PbBi6Se10 (R-3m)

PbBi6Se10 was built from PbBi6Te10 (R-3m) by replacing Te by Se.

How was it computed?
The geometry is from PBE+D3(BJ) (VASP, 450 eV cutoff) under symmetry constraints. Single-point runs followed with WC (Quantum ESPRESSO). Values from the machine-learned potential PET-OMat-S+D3(BJ) follow a separate relaxation.

Computing times, on virtual CPUs of a shared server
Method | k-points | One run
PBE+D3(BJ) (VASP) | 6×6×6 | not given
WC (Quantum ESPRESSO) | 6×6×6 | 4.4 min on 16 CPUs
PET-OMat-S+D3(BJ) | n/a | under 1 s on 1 CPU
One run is the wall time to compute the 17-atom cell from scratch, at fixed geometry with those k-points, plus any analysis of its bands, orbitals and charges, which differs between methods.

Spin-orbit coupling is left out of the properties listed below, though the crystal holds Bi and Pb.

Where are the atoms?
The crystal is trigonal (R-3m). Its primitive cell in fractional coordinates:
a, b, c = 4.164, 4.164, 32.06 Å; α, β, γ = 90°, 93.72°, 120°
Se 0.2947 0.6473 0.942
Se 0.7053 0.3527 0.058
Se 0.8889 0.9445 0.8334
Se 0.1111 0.0555 0.1666
Se 0.1707 0.5854 0.756
Se 0.8293 0.4146 0.244
Se 0.7649 0.8824 0.6473
Se 0.2351 0.1176 0.3527
Se 0.641 0.8205 0.4615
Se 0.359 0.1795 0.5385
Pb 0 0 0
Bi 0.412 0.706 0.118
Bi 0.588 0.294 0.882
Bi 0.5286 0.7643 0.293
Bi 0.4714 0.2357 0.707
Bi 0.0583 0.5292 0.5875
Bi 0.9417 0.4708 0.4125

What does the calculation predict?
Method | Band gap (eV) | Formation energy (eV/atom) | Volume per atom (Å³) | Bulk modulus (GPa)
PBE+D3(BJ) | 0.20 | −0.419 | 28.24 | n/a
PET-OMat-S+D3(BJ) | n/a | −0.415 | 28.34 | 40
WC | 0.12 | n/a | n/a | n/a

The PBE+D3(BJ) gap is so narrow that the bands may be crossed or inverted. The tight-binding model GFN1-xTB disagrees on the volume per atom, giving 25.73 Å³.

What is known of its stability?
At 0 K, PET-OMat-S+D3(BJ) finds no imaginary vibration in a supercell of 68 atoms.